Computed properties of ZrPdAuZn (F-43m)

This crystal was derived from ZrRhAuZn (I-4m2) by replacing Rh by Pd.

How was it computed?
We optimised the atoms and lattice with plane-wave r2SCAN in our DFT code, keeping the symmetry. For comparison we relaxed it with PBEsol (our DFT code).

Computing times, on virtual CPUs of a shared AMD EPYC server
Method | k-points | One run
r2SCAN (our DFT code) | 13×13×13 | 50 s on 1 CPU
PBEsol (our DFT code) | 13×13×13 | 28 s on 1 CPU
TM (VASP) | 13×13×13 | not given
SCAN (VASP) | 13×13×13 | not given
HSE06 (our DFT code) | 11×11×11 | 58 s on 8 CPUs
HSEsol (our DFT code) | 11×11×11 | 2 min on 8 CPUs
One run is the wall time to compute the 4-atom cell from scratch, at fixed geometry with those k-points, plus any analysis of its bands, orbitals and charges, which differs between methods.

The cell's proportions changed by 37% as it relaxed. A machine-learned potential finds that this structure, once disturbed, distorts and gains at least 21 meV per atom. The plasma energy is the unscreened one, from the bands' slopes on the Fermi surface, which was sampled on a fine grid of its own, and not on the k-mesh. It is not the plasmon's energy, which is shifted by transitions between bands. Among metals that have been measured, Drude fits to optical data mostly come within 10% of such values for simple and noble metals. They are up to about 40% lower for transition metals and their compounds, and lower still for strongly correlated ones. Spin-orbit coupling can matter with Au: in tests on metals with 5d elements, it lowered the plasma energy by 5% typically and 17% at most. The product ρλ of resistivity and mean free path follows from the Fermi surface alone, which was sampled on a fine grid of its own, and not on the k-mesh. It assumes one mean free path λ for all electrons, and gives neither ρ nor λ by itself. The smaller it is, the less resistivity a thin film's or wire's surfaces add. As a guide to real films it is rough: among metals that have been measured, fits to resistivity against thickness match it for some, and are larger for most, at times tenfold. Spin-orbit coupling can matter with Au: in tests on W and Pt, it raised ρλ by 10 to 25%.

Where are the atoms?
data_ZrPdAuZn
_symmetry_space_group_name_H-M 'F-43m'
_symmetry_Int_Tables_number 216
_cell_length_a 6.486
_cell_length_b 6.486
_cell_length_c 6.486
_cell_angle_alpha 90
_cell_angle_beta 90
_cell_angle_gamma 90
loop_
_atom_site_label
_atom_site_fract_x
_atom_site_fract_y
_atom_site_fract_z
Zn1 0 0 0.5
Zr1 0 0 0
Pd1 0.25 0.25 0.75
Au1 0.25 0.25 0.25

What is known of its stability?
At 0 K, PBEsol finds no imaginary vibration at the zone centre, though the machine-learned potential MACE-MPA-0 finds it unstable, with imaginary vibration in a supercell of 32 atoms (down to 41i cm⁻¹).

What does the calculation predict?
Property | Method and value
Formation energy (eV/atom) | r2SCAN gives −0.578, PBEsol gives −0.564
Volume per atom (Å³) | r2SCAN gives 17.05, PBEsol gives 16.68
Drude plasma energy (mean over directions), in eV | r2SCAN gives 5.34, PBEsol gives 5.17
Resistivity times mean free path, ρλ (mean over directions), in 10⁻¹⁶ Ω m² | r2SCAN gives 10.2, PBEsol gives 10.3

It has no band gap in r2SCAN. It has none in HSE06 or HSEsol either.